Relaxed structures: In3GaAs3Bi

In In3GaAs3Bi, one As atom in 12 (next to 2 Ga and 2 In) was replaced by Si, S or Se. All runs used one cell of 32 atoms, in which the atoms and the lattice relaxed.

In3GaAs3Bi (Amm2), relaxed in r2SCAN:
{"group": "Amm2", "cell": {"a": 4.352, "b": 8.742, "c": 12.363}, "sites": [["As", "2a", 0, 0, 0.9919], ["As", "4e", 0.5, 0.2381, 0.7546], ["Bi", "2a", 0, 0, 0.5007], ["Ga", "2b", 0.5, 0, 0.8764], ["In", "2b", 0.5, 0, 0.36], ["In", "4d", 0, 0.2374, 0.1309]]}

Si substituting for As (next to 2 Ga and 2 In) in In3GaAs3Bi (Amm2), 1 in 12, relaxed in r2SCAN:
{"group": "Imm2", "cell": {"a": 8.751, "b": 17.145, "c": 12.446}, "sites": [["As", "2b", 0, 0.5, 0.0088], ["As", "4d", 0, 0.2493, 0.0095], ["As", "8e", 0.2368, 0.3756, 0.2452], ["As", "8e", 0.2373, 0.1253, 0.2451], ["Bi", "2a", 0, 0, 0.498], ["Bi", "2b", 0, 0.5, 0.4913], ["Bi", "4d", 0, 0.2516, 0.4973], ["Ga", "4d", 0, 0.1209, 0.1198], ["Ga", "4d", 0, 0.3743, 0.1228], ["In", "4c", 0.225, 0, 0.8716], ["In", "4c", 0.2352, 0.5, 0.8694], ["In", "4d", 0, 0.1262, 0.6429], ["In", "4d", 0, 0.3779, 0.643], ["In", "8e", 0.2341, 0.2499, 0.8697], ["Si", "2a", 0, 0, 0.0094]]}

Si substituting for As (next to 2 Ga and 2 In) in In3GaAs3Bi (Amm2), 1 in 12, relaxed in PBEsol:
{"group": "Imm2", "cell": {"a": 8.729, "b": 17.062, "c": 12.385}, "sites": [["As", "2b", 0, 0.5, 0.9912], ["As", "4d", 0, 0.2492, 0.9903], ["As", "8e", 0.2368, 0.3757, 0.7548], ["As", "8e", 0.2369, 0.1253, 0.755], ["Bi", "2a", 0, 0, 0.5021], ["Bi", "2b", 0, 0.5, 0.5103], ["Bi", "4d", 0, 0.2522, 0.5032], ["Ga", "4d", 0, 0.1211, 0.8801], ["Ga", "4d", 0, 0.3744, 0.8772], ["In", "4c", 0.2238, 0, 0.1283], ["In", "4c", 0.2349, 0.5, 0.1305], ["In", "4d", 0, 0.1265, 0.3569], ["In", "4d", 0, 0.3786, 0.3567], ["In", "8e", 0.2334, 0.2498, 0.1302], ["Si", "2a", 0, 0, 0.9903]]}

S substituting for As (next to 2 Ga and 2 In) in In3GaAs3Bi (Amm2), 1 in 12, relaxed in r2SCAN:
{"group": "Imm2", "cell": {"a": 8.716, "b": 17.542, "c": 12.382}, "sites": [["As", "2b", 0, 0.5, 0.0098], ["As", "4d", 0, 0.2513, 0.0082], ["As", "8e", 0.2386, 0.1242, 0.2453], ["As", "8e", 0.2399, 0.3747, 0.2467], ["Bi", "2a", 0, 0, 0.4985], ["Bi", "2b", 0, 0.5, 0.5037], ["Bi", "4d", 0, 0.2491, 0.4986], ["Ga", "4d", 0, 0.1286, 0.1246], ["Ga", "4d", 0, 0.3762, 0.124], ["In", "4c", 0.2354, 0.5, 0.8693], ["In", "4c", 0.2395, 0, 0.8679], ["In", "4d", 0, 0.1244, 0.6386], ["In", "4d", 0, 0.3728, 0.6395], ["In", "8e", 0.2363, 0.2506, 0.8684], ["S", "2a", 0, 0, 0.0048]]}

S substituting for As (next to 2 Ga and 2 In) in In3GaAs3Bi (Amm2), 1 in 12, relaxed in PBEsol:
{"group": "Imm2", "cell": {"a": 8.712, "b": 17.383, "c": 12.348}, "sites": [["As", "2b", 0, 0.5, 0.0096], ["As", "4d", 0, 0.2512, 0.0074], ["As", "8e", 0.2381, 0.1241, 0.2447], ["As", "8e", 0.2398, 0.3747, 0.2464], ["Bi", "2a", 0, 0, 0.4973], ["Bi", "2b", 0, 0.5, 0.5036], ["Bi", "4d", 0, 0.2489, 0.4978], ["Ga", "4d", 0, 0.1277, 0.1239], ["Ga", "4d", 0, 0.376, 0.1246], ["In", "4c", 0.2343, 0.5, 0.8695], ["In", "4c", 0.2388, 0, 0.8688], ["In", "4d", 0, 0.1242, 0.6398], ["In", "4d", 0, 0.3725, 0.6409], ["In", "8e", 0.2358, 0.2508, 0.8684], ["S", "2a", 0, 0, 0.0057]]}

Se substituting for As (next to 2 Ga and 2 In) in In3GaAs3Bi (Amm2), 1 in 12, relaxed in r2SCAN:
{"group": "Imm2", "cell": {"a": 8.749, "b": 17.538, "c": 12.426}, "sites": [["As", "2b", 0, 0.5, 0.009], ["As", "4d", 0, 0.2515, 0.0081], ["As", "8e", 0.2389, 0.3741, 0.2448], ["As", "8e", 0.24, 0.1249, 0.2465], ["Bi", "2a", 0, 0, 0.4981], ["Bi", "2b", 0, 0.5, 0.5043], ["Bi", "4d", 0, 0.2489, 0.4984], ["Ga", "4d", 0, 0.1319, 0.1292], ["Ga", "4d", 0, 0.3758, 0.1228], ["In", "4c", 0.2355, 0.5, 0.8695], ["In", "4c", 0.2465, 0, 0.8639], ["In", "4d", 0, 0.1242, 0.6386], ["In", "4d", 0, 0.3723, 0.6397], ["In", "8e", 0.2362, 0.2499, 0.8692], ["Se", "2a", 0, 0, 0.0063]]}

Se substituting for As (next to 2 Ga and 2 In) in In3GaAs3Bi (Amm2), 1 in 12, relaxed in PBEsol:
{"group": "Imm2", "cell": {"a": 8.728, "b": 17.421, "c": 12.382}, "sites": [["As", "2b", 0, 0.5, 0.0091], ["As", "4d", 0, 0.2514, 0.0078], ["As", "8e", 0.2386, 0.3741, 0.2447], ["As", "8e", 0.2395, 0.1248, 0.2462], ["Bi", "2a", 0, 0, 0.4971], ["Bi", "2b", 0, 0.5, 0.5047], ["Bi", "4d", 0, 0.2486, 0.4978], ["Ga", "4d", 0, 0.1311, 0.1283], ["Ga", "4d", 0, 0.3757, 0.1228], ["In", "4c", 0.2343, 0.5, 0.8696], ["In", "4c", 0.246, 0, 0.8645], ["In", "4d", 0, 0.1239, 0.6396], ["In", "4d", 0, 0.3719, 0.6407], ["In", "8e", 0.2355, 0.25, 0.8692], ["Se", "2a", 0, 0, 0.0067]]}
